Crystal record: Al5C3As (P63mc)

Al5C3As was modelled from Al5C3N (P63mc) by replacing N by As.

How was it computed?
Structure relaxed by PBEsol in the program VASP. Relaxed separately: the machine-learned potential PET-MAD-S 1.6.

Computing times, on virtual CPUs of a shared server
Method | k-points | One run
PBEsol (VASP) | 10×10×2 | 4.6 min on 1 CPU
PET-MAD-S 1.6 | n/a | under 1 s on 1 CPU
One run is the wall time to compute the 18-atom cell from scratch, at fixed geometry with those k-points, plus any analysis of its bands, orbitals and charges, which differs between methods.

The density of states is a broadened average over interpolated bands, and can be 20% or more from the value at the Fermi level itself. The formation energy's elemental references include diamond-cubic C.

Where are the atoms?
The crystal is hexagonal (P63mc). Its primitive cell in POSCAR format:
Al5C3As
1.0
3.4398 0 0
-1.7199 2.9789 0
0 0 23.7257
C As Al
6 2 10
Direct
0 0 0.261
0.3333 0.6667 0.3643
0 0 0.761
0 0 0.4873
0.6667 0.3333 0.8643
0 0 0.9873
0.3333 0.6667 0.1258
0.6667 0.3333 0.6258
0 0 0.6794
0.3333 0.6667 0.0252
0.3333 0.6667 0.2741
0.6667 0.3333 0.945
0.6667 0.3333 0.5252
0 0 0.8508
0 0 0.1794
0.3333 0.6667 0.445
0.6667 0.3333 0.7741
0 0 0.3508

What does the calculation predict?
Formation energy (eV/atom): PBEsol gives −0.038, PET-MAD-S 1.6 gives −0.177
Volume per atom (Å³): PBEsol gives 13.51, PET-MAD-S 1.6 gives 13.60
Bulk modulus (GPa): PET-MAD-S 1.6 gives 124
Density of states within 0.4 eV of E_F (states/eV per atom): PBEsol gives 0.11

It has no band gap in PBEsol, and the states at the Fermi level are mainly As p and Al p.

What is known of its stability?
At 0 K, PET-MAD-S 1.6 finds no imaginary vibration in a supercell of 72 atoms.